Relaxed structures: InSbTe3

Biaxial strain was applied to a sheet of InSbTe3 in its plane. Positive strain is tensile. Only the atoms relaxed in the strained cells.

A sheet of InSbTe3, -2% biaxial strain in its plane, relaxed in PBEsol (VASP):
5
Lattice="4.1555 0 0 -2.0778 3.5988 0 0 0 20.1058" pbc="T T F"
Te 2.078 1.2 6.455
In 0 2.399 7.978
Te 0 0 9.943
Sb 2.078 1.2 11.937
Te 0 2.399 13.675

A sheet of InSbTe3, -1% biaxial strain in its plane, relaxed in PBEsol (VASP):
5
Lattice="4.1979 0 0 -2.099 3.6355 0 0 0 20.1058" pbc="T T F"
Te 2.099 1.212 6.492
In 0 2.424 7.994
Te 0 0 9.948
Sb 2.099 1.212 11.92
Te 0 2.424 13.635

A sheet of InSbTe3, +1% biaxial strain in its plane, relaxed in PBEsol (VASP):
5
Lattice="4.2827 0 0 -2.1414 3.709 0 0 0 20.1058" pbc="T T F"
Te 2.141 1.236 6.565
In 0 2.473 8.025
Te 0 0 9.958
Sb 2.141 1.236 11.885
Te 0 2.473 13.555

A sheet of InSbTe3, +2% biaxial strain in its plane, relaxed in PBEsol (VASP):
5
Lattice="4.3251 0 0 -2.1626 3.7457 0 0 0 20.1058" pbc="T T F"
Te 2.163 1.249 6.603
In 0 2.497 8.041
Te 0 0 9.963
Sb 2.163 1.249 11.867
Te 0 2.497 13.513
